Relaxed structures: HfZrTi2Nb2N6

Biaxial strain was applied to HfZrTi2Nb2N6 in the (0001) plane. Positive strain is tensile. The atoms and the rest of the lattice relaxed, so that the only stress is the imposed one.

HfZrTi2Nb2N6 (P3m1), relaxed in PBEsol (VASP):
{"group": "P3m1", "cell": {"a": 3.09, "c": 30.372}, "sites": [["Hf", "1b", "1/3", "2/3", 0.208], ["Hf", "1b", "1/3", "2/3", 0.4569], ["N", "1a", 0, 0, 0.0028], ["N", "1a", 0, 0, 0.2504], ["N", "1a", 0, 0, 0.4991], ["N", "1a", 0, 0, 0.7515], ["N", "1b", "1/3", "2/3", 0.0872], ["N", "1b", "1/3", "2/3", 0.336], ["N", "1b", "1/3", "2/3", 0.5848], ["N", "1b", "1/3", "2/3", 0.8359], ["N", "1c", "2/3", "1/3", 0.1652], ["N", "1c", "2/3", "1/3", 0.414], ["N", "1c", "2/3", "1/3", 0.6619], ["N", "1c", "2/3", "1/3", 0.9131], ["Nb", "1c", "2/3", "1/3", 0.0448], ["Nb", "1c", "2/3", "1/3", 0.2936], ["Nb", "1c", "2/3", "1/3", 0.5425], ["Nb", "1c", "2/3", "1/3", 0.7936], ["Ti", "1a", 0, 0, 0.1242], ["Ti", "1a", 0, 0, 0.3732], ["Ti", "1a", 0, 0, 0.6227], ["Ti", "1a", 0, 0, 0.8737], ["Zr", "1b", "1/3", "2/3", 0.7069], ["Zr", "1b", "1/3", "2/3", 0.958]]}

HfZrTi2Nb2N6 (P3m1), -2.4% biaxial strain in the (0001) plane, relaxed in PBEsol (VASP):
{"group": "P3m1", "cell": {"a": 3.015, "c": 31.038}, "sites": [["Hf", "1b", "1/3", "2/3", 0.2077], ["Hf", "1b", "1/3", "2/3", 0.4566], ["N", "1a", 0, 0, 0.0028], ["N", "1a", 0, 0, 0.2503], ["N", "1a", 0, 0, 0.4991], ["N", "1a", 0, 0, 0.7516], ["N", "1b", "1/3", "2/3", 0.0875], ["N", "1b", "1/3", "2/3", 0.3363], ["N", "1b", "1/3", "2/3", 0.5852], ["N", "1b", "1/3", "2/3", 0.8364], ["N", "1c", "2/3", "1/3", 0.1647], ["N", "1c", "2/3", "1/3", 0.4135], ["N", "1c", "2/3", "1/3", 0.6614], ["N", "1c", "2/3", "1/3", 0.9126], ["Nb", "1c", "2/3", "1/3", 0.0448], ["Nb", "1c", "2/3", "1/3", 0.2935], ["Nb", "1c", "2/3", "1/3", 0.5425], ["Nb", "1c", "2/3", "1/3", 0.7937], ["Ti", "1a", 0, 0, 0.1247], ["Ti", "1a", 0, 0, 0.3738], ["Ti", "1a", 0, 0, 0.6232], ["Ti", "1a", 0, 0, 0.8741], ["Zr", "1b", "1/3", "2/3", 0.7066], ["Zr", "1b", "1/3", "2/3", 0.9578]]}

HfZrTi2Nb2N6 (P3m1), -1.2% biaxial strain in the (0001) plane, relaxed in PBEsol (VASP):
{"group": "P3m1", "cell": {"a": 3.053, "c": 30.688}, "sites": [["Hf", "1b", "1/3", "2/3", 0.2079], ["Hf", "1b", "1/3", "2/3", 0.4568], ["N", "1a", 0, 0, 0.0028], ["N", "1a", 0, 0, 0.2503], ["N", "1a", 0, 0, 0.4991], ["N", "1a", 0, 0, 0.7516], ["N", "1b", "1/3", "2/3", 0.0873], ["N", "1b", "1/3", "2/3", 0.3361], ["N", "1b", "1/3", "2/3", 0.585], ["N", "1b", "1/3", "2/3", 0.8361], ["N", "1c", "2/3", "1/3", 0.1649], ["N", "1c", "2/3", "1/3", 0.4137], ["N", "1c", "2/3", "1/3", 0.6617], ["N", "1c", "2/3", "1/3", 0.9129], ["Nb", "1c", "2/3", "1/3", 0.0448], ["Nb", "1c", "2/3", "1/3", 0.2936], ["Nb", "1c", "2/3", "1/3", 0.5425], ["Nb", "1c", "2/3", "1/3", 0.7937], ["Ti", "1a", 0, 0, 0.1244], ["Ti", "1a", 0, 0, 0.3735], ["Ti", "1a", 0, 0, 0.6229], ["Ti", "1a", 0, 0, 0.8739], ["Zr", "1b", "1/3", "2/3", 0.7068], ["Zr", "1b", "1/3", "2/3", 0.9579]]}

HfZrTi2Nb2N6 (P3m1), +1.2% biaxial strain in the (0001) plane, relaxed in PBEsol (VASP):
{"group": "P3m1", "cell": {"a": 3.127, "c": 30.033}, "sites": [["Hf", "1b", "1/3", "2/3", 0.2081], ["Hf", "1b", "1/3", "2/3", 0.457], ["N", "1a", 0, 0, 0.0028], ["N", "1a", 0, 0, 0.2504], ["N", "1a", 0, 0, 0.4991], ["N", "1a", 0, 0, 0.7516], ["N", "1b", "1/3", "2/3", 0.087], ["N", "1b", "1/3", "2/3", 0.3359], ["N", "1b", "1/3", "2/3", 0.5846], ["N", "1b", "1/3", "2/3", 0.8358], ["N", "1c", "2/3", "1/3", 0.1654], ["N", "1c", "2/3", "1/3", 0.4142], ["N", "1c", "2/3", "1/3", 0.6621], ["N", "1c", "2/3", "1/3", 0.9134], ["Nb", "1c", "2/3", "1/3", 0.0449], ["Nb", "1c", "2/3", "1/3", 0.2937], ["Nb", "1c", "2/3", "1/3", 0.5425], ["Nb", "1c", "2/3", "1/3", 0.7936], ["Ti", "1a", 0, 0, 0.1239], ["Ti", "1a", 0, 0, 0.3728], ["Ti", "1a", 0, 0, 0.6225], ["Ti", "1a", 0, 0, 0.8736], ["Zr", "1b", "1/3", "2/3", 0.707], ["Zr", "1b", "1/3", "2/3", 0.9581]]}

HfZrTi2Nb2N6 (P3m1), +2.4% biaxial strain in the (0001) plane, relaxed in PBEsol (VASP):
{"group": "P3m1", "cell": {"a": 3.164, "c": 29.671}, "sites": [["Hf", "1b", "1/3", "2/3", 0.2082], ["Hf", "1b", "1/3", "2/3", 0.4571], ["N", "1a", 0, 0, 0.0028], ["N", "1a", 0, 0, 0.2505], ["N", "1a", 0, 0, 0.4992], ["N", "1a", 0, 0, 0.7516], ["N", "1b", "1/3", "2/3", 0.0868], ["N", "1b", "1/3", "2/3", 0.3358], ["N", "1b", "1/3", "2/3", 0.5845], ["N", "1b", "1/3", "2/3", 0.8356], ["N", "1c", "2/3", "1/3", 0.1657], ["N", "1c", "2/3", "1/3", 0.4144], ["N", "1c", "2/3", "1/3", 0.6624], ["N", "1c", "2/3", "1/3", 0.9136], ["Nb", "1c", "2/3", "1/3", 0.0449], ["Nb", "1c", "2/3", "1/3", 0.294], ["Nb", "1c", "2/3", "1/3", 0.5426], ["Nb", "1c", "2/3", "1/3", 0.7936], ["Ti", "1a", 0, 0, 0.1236], ["Ti", "1a", 0, 0, 0.3723], ["Ti", "1a", 0, 0, 0.6221], ["Ti", "1a", 0, 0, 0.8734], ["Zr", "1b", "1/3", "2/3", 0.7071], ["Zr", "1b", "1/3", "2/3", 0.9581]]}

HfZrTi2Nb2N6 (P3m1), +2.4% biaxial strain in the (0001) plane, other dimensions held, relaxed in PBEsol (VASP):
{"group": "P3m1", "cell": {"a": 3.164, "c": 30.372}, "sites": [["Hf", "1b", "1/3", "2/3", 0.2082], ["Hf", "1b", "1/3", "2/3", 0.4571], ["N", "1a", 0, 0, 0.0029], ["N", "1a", 0, 0, 0.2503], ["N", "1a", 0, 0, 0.499], ["N", "1a", 0, 0, 0.7516], ["N", "1b", "1/3", "2/3", 0.0869], ["N", "1b", "1/3", "2/3", 0.3357], ["N", "1b", "1/3", "2/3", 0.5844], ["N", "1b", "1/3", "2/3", 0.8356], ["N", "1c", "2/3", "1/3", 0.1659], ["N", "1c", "2/3", "1/3", 0.4145], ["N", "1c", "2/3", "1/3", 0.6624], ["N", "1c", "2/3", "1/3", 0.9136], ["Nb", "1c", "2/3", "1/3", 0.0449], ["Nb", "1c", "2/3", "1/3", 0.2938], ["Nb", "1c", "2/3", "1/3", 0.5424], ["Nb", "1c", "2/3", "1/3", 0.7936], ["Ti", "1a", 0, 0, 0.1236], ["Ti", "1a", 0, 0, 0.3725], ["Ti", "1a", 0, 0, 0.6223], ["Ti", "1a", 0, 0, 0.8735], ["Zr", "1b", "1/3", "2/3", 0.707], ["Zr", "1b", "1/3", "2/3", 0.9582]]}
